Relaxed structures: YOF

In YOF, every O atom was replaced by S, Se or Te. Each began in the structure of YOF, and the atoms and the lattice relaxed within its symmetry.

YOF (P4/nmm), relaxed in HSE06 (our DFT code):
{"group": "P4/nmm", "origin": 2, "cell": {"a": 3.831, "c": 5.455}, "sites": [["F", "2b", 0.25, 0.75, 0.5], ["O", "2a", 0.25, 0.75, 0], ["Y", "2c", 0.25, 0.25, 0.7902]]}

YOF (P4/nmm), relaxed in B3LYP (VASP):
{"group": "P4/nmm", "origin": 2, "cell": {"a": 3.863, "c": 5.5}, "sites": [["F", "2b", 0.25, 0.75, 0.5], ["O", "2a", 0.25, 0.75, 0], ["Y", "2c", 0.25, 0.25, 0.7903]]}

YSF (P4/nmm), unstable to distortion according to a learned potential, relaxed in HSE06 (our DFT code):
{"group": "P4/nmm", "origin": 2, "cell": {"a": 4.4, "c": 5.986}, "sites": [["F", "2b", 0.25, 0.75, 0.5], ["S", "2a", 0.25, 0.75, 0], ["Y", "2c", 0.25, 0.25, 0.7485]]}

YSF (P4/nmm), unstable to distortion according to a learned potential, relaxed in PBEsol (our DFT code):
{"group": "P4/nmm", "origin": 2, "cell": {"a": 4.355, "c": 5.927}, "sites": [["F", "2b", 0.25, 0.75, 0.5], ["S", "2a", 0.25, 0.75, 0], ["Y", "2c", 0.25, 0.25, 0.7451]]}

YSF (P4/nmm), unstable to distortion according to a learned potential, relaxed in r2SCAN (our DFT code):
{"group": "P4/nmm", "origin": 2, "cell": {"a": 4.401, "c": 5.969}, "sites": [["F", "2b", 0.25, 0.75, 0.5], ["S", "2a", 0.25, 0.75, 0], ["Y", "2c", 0.25, 0.25, 0.7462]]}

YSeF (P4/nmm), unstable to distortion according to a learned potential, relaxed in PBEsol (our DFT code):
{"group": "P4/nmm", "origin": 2, "cell": {"a": 4.514, "c": 6.066}, "sites": [["F", "2b", 0.25, 0.75, 0.5], ["Se", "2a", 0.25, 0.75, 0], ["Y", "2c", 0.25, 0.25, 0.733]]}

YSeF (P4/nmm), unstable to distortion according to a learned potential, relaxed in r2SCAN (our DFT code):
{"group": "P4/nmm", "origin": 2, "cell": {"a": 4.563, "c": 6.11}, "sites": [["F", "2b", 0.25, 0.75, 0.5], ["Se", "2a", 0.25, 0.75, 0], ["Y", "2c", 0.25, 0.25, 0.7351]]}

YSeF (P4/nmm), unstable to distortion according to a learned potential, relaxed in B3LYP (VASP):
{"group": "P4/nmm", "origin": 2, "cell": {"a": 4.619, "c": 6.193}, "sites": [["F", "2b", 0.25, 0.75, 0.5], ["Se", "2a", 0.25, 0.75, 0], ["Y", "2c", 0.25, 0.25, 0.7387]]}

YTeF (P4/nmm), unstable to distortion according to a learned potential, relaxed in HSE06 (our DFT code):
{"group": "P4/nmm", "origin": 2, "cell": {"a": 4.855, "c": 6.401}, "sites": [["F", "2b", 0.25, 0.75, 0.5], ["Te", "2a", 0.25, 0.75, 0], ["Y", "2c", 0.25, 0.25, 0.7194]]}

YTeF (P4/nmm), unstable to distortion according to a learned potential, relaxed in PBEsol (our DFT code):
{"group": "P4/nmm", "origin": 2, "cell": {"a": 4.777, "c": 6.322}, "sites": [["F", "2b", 0.25, 0.75, 0.5], ["Te", "2a", 0.25, 0.75, 0], ["Y", "2c", 0.25, 0.25, 0.71]]}

YTeF (P4/nmm), unstable to distortion according to a learned potential, relaxed in r2SCAN (our DFT code):
{"group": "P4/nmm", "origin": 2, "cell": {"a": 4.852, "c": 6.377}, "sites": [["F", "2b", 0.25, 0.75, 0.5], ["Te", "2a", 0.25, 0.75, 0], ["Y", "2c", 0.25, 0.25, 0.7154]]}
